Relaxed structures: TaSiAs

One point defect at a time was put into strained TaSiAs: As vacancy; B interstitial. The perfect cell has 24 atoms. Its lattice was held, and the atoms relaxed.

A neutral As vacancy in TaSiAs (P4/nmm), under +1% of biaxial strain in the (001) plane, 24-atom cell, relaxed in PBEsol (VASP):
{"group": "I4mm", "cell": {"a": 7.033, "c": 15.62}, "sites": [["As", "2a", 0, 0, 0.804], ["As", "4b", 0, 0.5, 0.3057], ["As", "8c", 0.2463, 0.2463, 0.1966], ["Si", "8d", 0, 0.2491, 0.4979], ["Si", "8d", 0, 0.2492, 0.9997], ["Ta", "2a", 0, 0, 0.1298], ["Ta", "2a", 0, 0, 0.6279], ["Ta", "4b", 0, 0.5, 0.1277], ["Ta", "8c", 0.245, 0.245, 0.8722]]}

A neutral B interstitial in TaSiAs (P4/nmm), under +1% of biaxial strain in the (001) plane, 24-atom cell, relaxed in PBEsol (VASP):
25
Lattice="0 7.0327 0 -7.0327 0 0 3.5163 3.5163 7.8099" pbc="T T T"
Ta -1.758 3.543 1.909
Ta -5.275 3.822 1.884
Ta -5.275 6.727 1.884
Ta -1.758 7.006 1.909
B -5.275 1.758 1.956
As -3.49 1.758 2.957
As -0.027 1.758 2.957
As -3.429 5.275 3.036
As -0.087 5.275 3.036
As -1.758 3.501 4.709
As 1.758 3.567 4.7
As -1.758 7.048 4.709
As 1.758 6.982 4.7
Ta -3.574 8.791 5.687
Ta 0.057 8.791 5.687
Ta -3.5 5.275 5.788
Ta -0.017 5.275 5.788
Si -1.758 8.791 7.56
Si -3.528 3.476 7.718
Si 0.012 3.476 7.718
Si -3.528 7.073 7.718
Si 0.012 7.073 7.718
Si 1.758 8.791 7.711
Si -1.758 5.275 7.763
Si 1.758 5.275 7.758
